Relaxed structures: LaCuO2

In LaCuO2, every Cu atom was replaced by Na or Au. Each began in the structure of LaCuO2, and the atoms and the lattice relaxed within its symmetry.

LaCuO2 (R-3m), relaxed in WC (GPAW):
{"group": "R-3m", "cell": {"a": 3.824, "c": 16.868}, "sites": [["Cu", "3b", 0, 0, 0.5], ["La", "3a", 0, 0, 0], ["O", "6c", 0, 0, 0.393]]}

LaCuO2 (R-3m), relaxed in OFR2 (VASP):
{"group": "R-3m", "cell": {"a": 3.827, "c": 16.776}, "sites": [["Cu", "3b", 0, 0, 0.5], ["La", "3a", 0, 0, 0], ["O", "6c", 0, 0, 0.393]]}

LaNaO2 (R-3m), unstable to distortion according to a learned potential, relaxed in HSE06 (VASP):
{"group": "R-3m", "cell": {"a": 3.753, "c": 19.654}, "sites": [["La", "3a", 0, 0, 0], ["Na", "3b", 0, 0, 0.5], ["O", "6c", 0, 0, 0.3911]]}

LaNaO2 (R-3m), unstable to distortion according to a learned potential, relaxed in r2SCAN (VASP):
{"group": "R-3m", "cell": {"a": 3.76, "c": 19.673}, "sites": [["La", "3a", 0, 0, 0], ["Na", "3b", 0, 0, 0.5], ["O", "6c", 0, 0, 0.3911]]}

LaNaO2 (R-3m), unstable to distortion according to a learned potential, relaxed in WC (GPAW):
{"group": "R-3m", "cell": {"a": 3.744, "c": 19.614}, "sites": [["La", "3a", 0, 0, 0], ["Na", "3b", 0, 0, 0.5], ["O", "6c", 0, 0, 0.3906]]}

LaNaO2 (R-3m), unstable to distortion according to a learned potential, relaxed in OFR2 (VASP):
{"group": "R-3m", "cell": {"a": 3.739, "c": 19.566}, "sites": [["La", "3a", 0, 0, 0], ["Na", "3b", 0, 0, 0.5], ["O", "6c", 0, 0, 0.3905]]}

LaAuO2 (R-3m), relaxed in HSE06 (VASP):
{"group": "R-3m", "cell": {"a": 3.865, "c": 17.911}, "sites": [["Au", "3b", 0, 0, 0.5], ["La", "3a", 0, 0, 0], ["O", "6c", 0, 0, 0.3881]]}

LaAuO2 (R-3m), relaxed in WC (GPAW):
{"group": "R-3m", "cell": {"a": 3.853, "c": 17.838}, "sites": [["Au", "3b", 0, 0, 0.5], ["La", "3a", 0, 0, 0], ["O", "6c", 0, 0, 0.3871]]}

LaAuO2 (R-3m), relaxed in OFR2 (VASP):
{"group": "R-3m", "cell": {"a": 3.85, "c": 17.724}, "sites": [["Au", "3b", 0, 0, 0.5], ["La", "3a", 0, 0, 0], ["O", "6c", 0, 0, 0.3872]]}

LaNaO2 (R-3m), held on the lattice of LaCuO2, relaxed in HSE06 (VASP):
{"group": "R-3m", "cell": {"a": 3.835, "c": 17.08}, "sites": [["La", "3a", 0, 0, 0], ["Na", "3b", 0, 0, 0.5], ["O", "6c", 0, 0, 0.3856]]}

LaNaO2 (R-3m), held on the lattice of LaCuO2, relaxed in PBEsol (VASP):
{"group": "R-3m", "cell": {"a": 3.819, "c": 16.806}, "sites": [["La", "3a", 0, 0, 0], ["Na", "3b", 0, 0, 0.5], ["O", "6c", 0, 0, 0.3842]]}

LaNaO2 (R-3m), held on the lattice of LaCuO2, relaxed in r2SCAN (VASP):
{"group": "R-3m", "cell": {"a": 3.845, "c": 16.945}, "sites": [["La", "3a", 0, 0, 0], ["Na", "3b", 0, 0, 0.5], ["O", "6c", 0, 0, 0.385]]}

LaNaO2 (R-3m), held on the lattice of LaCuO2, relaxed in WC (GPAW):
{"group": "R-3m", "cell": {"a": 3.824, "c": 16.868}, "sites": [["La", "3a", 0, 0, 0], ["Na", "3b", 0, 0, 0.5], ["O", "6c", 0, 0, 0.3845]]}

LaNaO2 (R-3m), held on the lattice of LaCuO2, relaxed in OFR2 (VASP):
{"group": "R-3m", "cell": {"a": 3.827, "c": 16.777}, "sites": [["La", "3a", 0, 0, 0], ["Na", "3b", 0, 0, 0.5], ["O", "6c", 0, 0, 0.3841]]}
